Relaxed structures: In5Ga3PAs7

In In5Ga3PAs7, one Ga atom in 6 (next to 3 As and 1 P) was replaced by Al, Si or Zn. All runs used one cell of 32 atoms, in which the atoms and the lattice relaxed.

In5Ga3PAs7 (Pmm2), relaxed in r2SCAN:
{"group": "Pmm2", "cell": {"a": 4.181, "b": 8.356, "c": 11.869}, "sites": [["As", "1a", 0, 0, 0.2353], ["As", "1a", 0, 0, 0.7702], ["As", "1b", 0, 0.5, 0.7537], ["As", "2h", 0.5, 0.2414, 0.009], ["As", "2h", 0.5, 0.2511, 0.4958], ["Ga", "1c", 0.5, 0, 0.8875], ["Ga", "2g", 0, 0.2519, 0.1233], ["In", "1c", 0.5, 0, 0.3665], ["In", "1d", 0.5, 0.5, 0.3593], ["In", "1d", 0.5, 0.5, 0.8833], ["In", "2g", 0, 0.2449, 0.6286], ["P", "1b", 0, 0.5, 0.2311]]}

In5Ga3PAs7 (Pmm2), relaxed in PBEsol:
{"group": "Pmm2", "cell": {"a": 4.17, "b": 8.34, "c": 11.828}, "sites": [["As", "1a", 0, 0, 0.2351], ["As", "1a", 0, 0, 0.77], ["As", "1b", 0, 0.5, 0.7535], ["As", "2h", 0.5, 0.2416, 0.0091], ["As", "2h", 0.5, 0.2514, 0.4956], ["Ga", "1c", 0.5, 0, 0.8874], ["Ga", "2g", 0, 0.2525, 0.1236], ["In", "1c", 0.5, 0, 0.3666], ["In", "1d", 0.5, 0.5, 0.3591], ["In", "1d", 0.5, 0.5, 0.8835], ["In", "2g", 0, 0.2447, 0.6285], ["P", "1b", 0, 0.5, 0.2314]]}

Al substituting for Ga (next to 3 As and 1 P) in In5Ga3PAs7 (Pmm2), 1 in 6, relaxed in r2SCAN:
32
Lattice="8.3637 0 0 0 8.3574 -0.0006 -4.1818 -0.0009 11.864" pbc="T T T"
As 0.001 2.018 0.106
As 4.181 2.018 0.106
As -0.003 6.342 0.113
As 4.184 6.342 0.113
Ga 2.091 2.105 1.462
Ga 6.273 2.102 1.461
Al 6.273 6.247 1.468
Ga 2.091 6.252 1.459
P 2.091 4.178 2.74
P 6.273 4.175 2.737
As 2.091 0 2.791
As 6.273 8.353 2.783
In -0.002 0.002 4.346
In 4.184 0.002 4.346
In 0 4.177 4.262
In 4.181 4.177 4.262
As 0.001 2.099 5.882
As 4.181 2.099 5.882
As -0.001 6.259 5.879
As 4.182 6.259 5.879
In -2.091 2.048 7.457
In 2.091 2.047 7.459
In -2.091 6.31 7.456
In 2.091 6.31 7.455
As -2.091 4.179 8.943
As 2.091 4.18 8.943
As -2.091 0.001 9.135
As 2.091 8.356 9.136
In -0.001 4.182 10.481
In 4.183 4.182 10.481
Ga -0.002 8.355 10.529
Ga 4.184 8.355 10.529

Al substituting for Ga (next to 3 As and 1 P) in In5Ga3PAs7 (Pmm2), 1 in 6, relaxed in PBEsol:
32
Lattice="8.3432 0 0 0 8.3425 -0.0003 -4.1716 -0.0005 11.8222" pbc="T T T"
As 0.001 2.016 0.106
As 4.171 2.016 0.106
As 0 6.33 0.113
As 4.172 6.33 0.113
Ga 2.086 2.106 1.46
Ga 6.257 2.103 1.457
Ga 2.086 6.235 1.46
Al 6.257 6.229 1.467
P 2.086 4.171 2.735
P 6.257 4.163 2.733
As 2.086 0 2.78
As 6.257 8.341 2.773
In 0.001 4.17 4.246
In 4.171 4.17 4.246
In -0.002 0.002 4.332
In 4.174 0.002 4.332
As 0.002 2.096 5.86
As 4.17 2.096 5.86
As -0.001 6.247 5.857
As 4.173 6.247 5.857
In -2.086 2.044 7.429
In 2.086 2.041 7.434
In -2.086 6.301 7.43
In 2.086 6.301 7.428
As -2.086 4.172 8.909
As 2.086 4.173 8.909
As -2.086 0.002 9.1
As 2.086 8.341 9.103
In -0.001 4.175 10.446
In 4.173 4.175 10.446
Ga -0.002 8.341 10.489
Ga 4.174 8.341 10.489

Si substituting for Ga (next to 3 As and 1 P) in In5Ga3PAs7 (Pmm2), 1 in 6, relaxed in r2SCAN:
32
Lattice="8.3668 0 0 0 8.4183 -0.0034 -4.1834 -0.0047 11.7884" pbc="T T T"
As -0.01 2.026 0.111
As 4.193 2.026 0.111
As 4.249 6.387 0.141
As 8.301 6.387 0.141
Ga 2.092 2.117 1.438
Ga 6.275 2.13 1.482
Ga 2.092 6.29 1.478
Si 6.275 6.3 1.494
P 2.092 4.198 2.716
P 6.275 4.277 2.653
As 6.275 8.374 2.715
As 2.092 0.003 2.771
In -0.008 4.226 4.215
In 4.191 4.226 4.215
In -0.008 8.399 4.31
In 4.191 8.399 4.31
As -0.04 2.116 5.814
As 4.224 2.116 5.814
As -0.004 6.299 5.842
As 4.188 6.299 5.842
In 2.092 2.057 7.347
In -2.092 6.349 7.422
In 2.092 6.353 7.408
In -2.092 2.06 7.459
As -2.092 4.224 8.927
As 2.092 4.19 8.853
As 2.092 0.013 9.051
As -2.092 8.39 9.108
In 0.033 4.192 10.43
In 4.151 4.192 10.43
Ga 0.03 0.006 10.468
Ga 4.153 0.006 10.468

Si substituting for Ga (next to 3 As and 1 P) in In5Ga3PAs7 (Pmm2), 1 in 6, relaxed in PBEsol:
32
Lattice="8.3552 0 0 0 8.3843 0.0022 -4.1776 0.003 11.7439" pbc="T T T"
As -0.007 2.017 0.115
As 4.185 2.017 0.115
As 4.24 6.358 0.146
As 8.293 6.358 0.146
Ga 2.089 2.114 1.44
Ga 6.266 2.127 1.466
Ga 2.089 6.261 1.477
Si 6.266 6.274 1.484
P 2.089 4.18 2.714
P 6.266 4.26 2.655
As 6.266 8.341 2.714
As 2.089 0.004 2.761
In -0.006 4.216 4.199
In 4.183 4.216 4.199
In -0.006 8.368 4.3
In 4.184 8.368 4.3
As -0.044 2.114 5.793
As 4.222 2.114 5.793
As -0.003 6.275 5.827
As 4.181 6.275 5.827
In 2.089 2.052 7.311
In -2.089 2.057 7.435
In -2.089 6.33 7.396
In 2.089 6.335 7.385
As 2.089 4.174 8.819
As -2.089 4.214 8.898
As 2.089 0.02 9.015
As -2.089 8.36 9.08
Ga 0.031 0.012 10.425
Ga 4.147 0.012 10.425
In 0.035 4.183 10.392
In 4.143 4.183 10.392

Zn substituting for Ga (next to 3 As and 1 P) in In5Ga3PAs7 (Pmm2), 1 in 6, relaxed in r2SCAN:
32
Lattice="8.325 0 0 0 8.3371 -0.0034 -4.1625 -0.0048 11.9199" pbc="T T T"
As -0.007 2.014 0.103
As 4.17 2.014 0.103
As -0.013 6.339 0.126
As 4.176 6.339 0.126
Ga 2.081 6.238 1.425
Ga 2.081 2.104 1.462
Ga 6.244 2.093 1.513
Zn 6.244 6.189 1.49
P 6.244 4.146 2.75
P 2.081 4.175 2.741
As 2.081 8.335 2.793
As 6.244 8.314 2.766
In -0.014 4.154 4.256
In 4.176 4.154 4.256
In -0.024 0.016 4.36
In 4.186 0.016 4.36
As 0.021 2.099 5.919
As 4.141 2.099 5.919
As 0.003 6.241 5.888
As 4.16 6.241 5.888
In -2.081 2.039 7.473
In 2.081 2.033 7.529
In -2.081 6.294 7.48
In 2.081 6.293 7.487
As -2.081 4.162 8.971
As 2.081 4.175 9.003
As -2.081 0.007 9.162
As 2.081 8.322 9.194
In -0.015 4.195 10.554
In 4.177 4.195 10.554
Ga -0.017 8.314 10.586
Ga 4.179 8.314 10.586

Zn substituting for Ga (next to 3 As and 1 P) in In5Ga3PAs7 (Pmm2), 1 in 6, relaxed in PBEsol:
32
Lattice="8.3052 0 0 0 8.3037 -0.0035 -4.1526 -0.005 11.8701" pbc="T T T"
As -0.008 2.009 0.104
As 4.16 2.009 0.104
As -0.022 6.313 0.136
As 4.175 6.313 0.136
Ga 2.076 6.208 1.418
Ga 2.076 2.098 1.458
Ga 6.229 2.087 1.508
Zn 6.229 6.155 1.485
P 6.229 4.135 2.74
P 2.076 4.158 2.733
As 6.229 8.272 2.747
As 2.076 8.3 2.782
In -0.013 4.138 4.235
In 4.166 4.138 4.235
In -0.026 0.018 4.336
In 4.178 0.018 4.336
As 0.022 2.092 5.894
As 4.131 2.092 5.894
As 0.003 6.216 5.862
As 4.15 6.216 5.862
In -2.076 2.028 7.439
In -2.076 6.27 7.444
In 2.076 2.023 7.497
In 2.076 6.269 7.452
As -2.076 4.145 8.933
As 2.076 4.159 8.967
As -2.076 0.005 9.124
As 2.076 8.287 9.157
In -0.016 4.181 10.51
In 4.168 4.181 10.51
Ga -0.017 8.279 10.54
Ga 4.17 8.279 10.54
